Relaxed structures: IrAl3

The amount of In in IrAl3 was varied, by putting it in place of one Al atom (3-fold site) in cells of 72, 32 and 8 atoms. In each cell the atoms and the lattice relaxed.

IrAl3 (P63/mmc), relaxed in rVV10 (Quantum ESPRESSO):
{"group": "P6_3/mmc", "cell": {"a": 4.326, "c": 7.848}, "sites": [["Al", "2b", 0, 0, 0.25], ["Al", "4f", "1/3", "2/3", 0.5796], ["Ir", "2c", "1/3", "2/3", 0.25]]}

In substituting for Al (3-fold site) in IrAl3 (P63/mmc), 1.85% In, relaxed in r2SCAN (our DFT code) (doubtful: the cells may differ in a second way, such as a distortion that only some of them made, so their differences needn't come from the stated change):
{"group": "R3m", "cell": {"a": 12.857, "c": 23.221}, "sites": [["Al", "3a", 0, 0, 0.0802], ["Al", "3a", 0, 0, 0.2491], ["Al", "3a", 0, 0, 0.4139], ["Al", "3a", 0, 0, 0.5827], ["Al", "3a", 0, 0, 0.7629], ["Al", "9b", 0.1082, 0.5541, 0.0262], ["Al", "9b", 0.1085, 0.2169, 0.4727], ["Al", "9b", 0.1092, 0.5546, 0.6931], ["Al", "9b", 0.1097, 0.2194, 0.6947], ["Al", "9b", 0.1098, 0.2197, 0.1399], ["Al", "9b", 0.1108, 0.5554, 0.4752], ["Al", "9b", 0.2166, 0.4333, 0.5251], ["Al", "9b", 0.2193, 0.1097, 0.9728], ["Al", "9b", 0.2198, 0.1099, 0.6404], ["Al", "9b", 0.221, 0.1105, 0.3068], ["Al", "9b", 0.2211, 0.4422, 0.1934], ["Al", "9b", 0.2219, 0.4438, 0.8601], ["Al", "18c", 0.0001, 0.3327, 0.0838], ["Al", "18c", 0.0025, 0.3341, 0.2514], ["In", "3a", 0, 0, 0.8962], ["Ir", "9b", 0.0966, 0.5483, 0.5847], ["Ir", "9b", 0.1102, 0.2204, 0.5836], ["Ir", "9b", 0.1107, 0.2215, 0.2497], ["Ir", "9b", 0.22, 0.44, 0.4162], ["Ir", "9b", 0.2209, 0.1104, 0.0829], ["Ir", "9b", 0.2212, 0.1106, 0.4171]]}

In substituting for Al (3-fold site) in IrAl3 (P63/mmc), 1.85% In, relaxed in PBEsol (our DFT code) (doubtful: the cells may differ in a second way, such as a distortion that only some of them made, so their differences needn't come from the stated change):
{"group": "R3m", "cell": {"a": 12.844, "c": 23.191}, "sites": [["Al", "3a", 0, 0, 0.0725], ["Al", "3a", 0, 0, 0.2435], ["Al", "3a", 0, 0, 0.4057], ["Al", "3a", 0, 0, 0.5731], ["Al", "3a", 0, 0, 0.7486], ["Al", "9b", 0.0994, 0.5497, 0.0257], ["Al", "9b", 0.1001, 0.5501, 0.6934], ["Al", "9b", 0.1012, 0.5506, 0.3607], ["Al", "9b", 0.1025, 0.2051, 0.4731], ["Al", "9b", 0.1042, 0.2084, 0.1401], ["Al", "9b", 0.106, 0.2121, 0.8087], ["Al", "9b", 0.2075, 0.1037, 0.6407], ["Al", "9b", 0.2089, 0.1045, 0.9733], ["Al", "9b", 0.2123, 0.4247, 0.5251], ["Al", "9b", 0.2132, 0.1066, 0.3068], ["Al", "9b", 0.2159, 0.4319, 0.1929], ["Al", "9b", 0.2179, 0.4359, 0.8597], ["Al", "18c", 0, 0.3336, 0.7549], ["Al", "18c", 0.0027, 0.3344, 0.2548], ["In", "3a", 0, 0, 0.8952], ["Ir", "9b", 0.0984, 0.5492, 0.585], ["Ir", "9b", 0.1099, 0.2198, 0.5836], ["Ir", "9b", 0.1106, 0.2211, 0.2495], ["Ir", "9b", 0.2208, 0.1104, 0.083], ["Ir", "9b", 0.2208, 0.1104, 0.4167], ["Ir", "9b", 0.2215, 0.4431, 0.4165]]}

In substituting for Al (3-fold site) in IrAl3 (P63/mmc), 1.85% In, relaxed in HSE06 (our DFT code) (doubtful: the cells may differ in a second way, such as a distortion that only some of them made, so their differences needn't come from the stated change):
{"group": "R3m", "cell": {"a": 12.835, "c": 23.167}, "sites": [["Al", "3a", 0, 0, 0.0795], ["Al", "3a", 0, 0, 0.2487], ["Al", "3a", 0, 0, 0.4135], ["Al", "3a", 0, 0, 0.5822], ["Al", "3a", 0, 0, 0.7615], ["Al", "9b", 0.1077, 0.5539, 0.026], ["Al", "9b", 0.108, 0.216, 0.4729], ["Al", "9b", 0.1085, 0.5542, 0.6929], ["Al", "9b", 0.1093, 0.2186, 0.14], ["Al", "9b", 0.1102, 0.2203, 0.6945], ["Al", "9b", 0.111, 0.222, 0.8086], ["Al", "9b", 0.2163, 0.4326, 0.5251], ["Al", "9b", 0.2186, 0.1093, 0.973], ["Al", "9b", 0.2187, 0.1094, 0.6406], ["Al", "9b", 0.2204, 0.1102, 0.3069], ["Al", "9b", 0.2207, 0.4414, 0.1932], ["Al", "9b", 0.2216, 0.4433, 0.8599], ["Al", "18c", 0.0002, 0.3327, 0.084], ["Al", "18c", 0.0026, 0.3341, 0.2517], ["In", "3a", 0, 0, 0.8973], ["Ir", "9b", 0.0964, 0.5482, 0.5845], ["Ir", "9b", 0.1102, 0.2204, 0.5837], ["Ir", "9b", 0.1108, 0.2216, 0.2497], ["Ir", "9b", 0.22, 0.4401, 0.4163], ["Ir", "9b", 0.2208, 0.1104, 0.0828], ["Ir", "9b", 0.2211, 0.1106, 0.417]]}

In substituting for Al (3-fold site) in IrAl3 (P63/mmc), 4.17% In, relaxed in r2SCAN (our DFT code):
{"group": "P-6m2", "cell": {"a": 8.61, "c": 7.741}, "sites": [["Al", "1b", 0, 0, 0.5], ["Al", "2h", "1/3", "2/3", 0.1692], ["Al", "2i", "2/3", "1/3", 0.3318], ["Al", "3j", 0.5001, 0.0003, 0], ["Al", "3k", 0.0012, 0.5006, 0.5], ["Al", "6n", 0.1672, 0.3343, 0.3291], ["Al", "6n", 0.3391, 0.1696, 0.1722], ["In", "1a", 0, 0, 0], ["Ir", "1d", "1/3", "2/3", 0.5], ["Ir", "1e", "2/3", "1/3", 0], ["Ir", "3j", 0.1747, 0.3494, 0], ["Ir", "3k", 0.3352, 0.1676, 0.5]]}

In substituting for Al (3-fold site) in IrAl3 (P63/mmc), 4.17% In, relaxed in PBEsol (our DFT code):
{"group": "P-6m2", "cell": {"a": 8.601, "c": 7.734}, "sites": [["Al", "1b", 0, 0, 0.5], ["Al", "2h", "1/3", "2/3", 0.1699], ["Al", "2i", "2/3", "1/3", 0.3311], ["Al", "3j", 0.5003, 0.0006, 0], ["Al", "3k", 0.0011, 0.5005, 0.5], ["Al", "6n", 0.1671, 0.3343, 0.3286], ["Al", "6n", 0.3389, 0.1694, 0.1728], ["In", "1a", 0, 0, 0], ["Ir", "1d", "1/3", "2/3", 0.5], ["Ir", "1e", "2/3", "1/3", 0], ["Ir", "3j", 0.1746, 0.3492, 0], ["Ir", "3k", 0.3348, 0.1674, 0.5]]}

In substituting for Al (3-fold site) in IrAl3 (P63/mmc), 4.17% In, relaxed in HSE06 (our DFT code):
{"group": "P-6m2", "cell": {"a": 8.595, "c": 7.722}, "sites": [["Al", "1a", 0, 0, 0], ["Al", "2h", "1/3", "2/3", 0.1685], ["Al", "2i", "2/3", "1/3", 0.3306], ["Al", "3j", 0.5006, 0.0012, 0], ["Al", "3k", 0, 0.5, 0.5], ["Al", "6n", 0.1696, 0.3393, 0.3274], ["Al", "6n", 0.3345, 0.1673, 0.1713], ["In", "1b", 0, 0, 0.5], ["Ir", "1d", "1/3", "2/3", 0.5], ["Ir", "1e", "2/3", "1/3", 0], ["Ir", "3j", 0.1677, 0.3353, 0], ["Ir", "3k", 0.3491, 0.1746, 0.5]]}

In substituting for Al (3-fold site) in IrAl3 (P63/mmc), 16.7% In, relaxed in r2SCAN (our DFT code):
8
Lattice="4.4091 0 0 -2.2045 3.8184 0 0 0 7.7375" pbc="T T T"
Al 2.205 1.273 0.58
In 0 0 1.934
Ir 0 2.546 1.934
Al 2.205 1.273 3.289
Al 0 2.546 4.485
Al 0 0 5.803
Ir 2.205 1.273 5.803
Al 0 2.546 7.122

In substituting for Al (3-fold site) in IrAl3 (P63/mmc), 16.7% In, relaxed in PBEsol (our DFT code):
8
Lattice="4.404 0 0 -2.202 3.814 0 0 0 7.7221" pbc="T T T"
Al 2.202 1.271 0.579
In 0 0 1.931
Ir 0 2.543 1.931
Al 2.202 1.271 3.282
Al 0 2.543 4.474
Al 0 0 5.792
Ir 2.202 1.271 5.792
Al 0 2.543 7.109

In substituting for Al (3-fold site) in IrAl3 (P63/mmc), 16.7% In, relaxed in rVV10 (Quantum ESPRESSO):
8
Lattice="4.4819 0 0 -2.241 3.8814 0 0 0 7.8265" pbc="T T T"
Al 2.241 1.294 0.59
In 0 0 1.957
Ir 0 2.588 1.957
Al 2.241 1.294 3.323
Al 0 2.588 4.539
Al 0 0 5.87
Ir 2.241 1.294 5.87
Al 0 2.588 7.201

In substituting for Al (3-fold site) in IrAl3 (P63/mmc), 16.7% In, relaxed in rSCAN (VASP):
8
Lattice="4.4073 0 0 -2.2036 3.8168 0 0 0 7.7289" pbc="T T T"
Al 2.204 1.272 0.576
In 0 0 1.932
Ir 0 2.545 1.932
Al 2.204 1.272 3.288
Al 0 2.545 4.479
Al 0 0 5.797
Ir 2.204 1.272 5.797
Al 0 2.545 7.114

In substituting for Al (3-fold site) in IrAl3 (P63/mmc), 16.7% In, relaxed in HSE06 (our DFT code):
8
Lattice="4.4011 0 0 -2.2006 3.8115 0 0 0 7.721" pbc="T T T"
Al 2.201 1.27 0.574
In 0 0 1.93
Ir 0 2.541 1.93
Al 2.201 1.27 3.286
Al 0 2.541 4.471
Al 0 0 5.791
Ir 2.201 1.27 5.791
Al 0 2.541 7.11
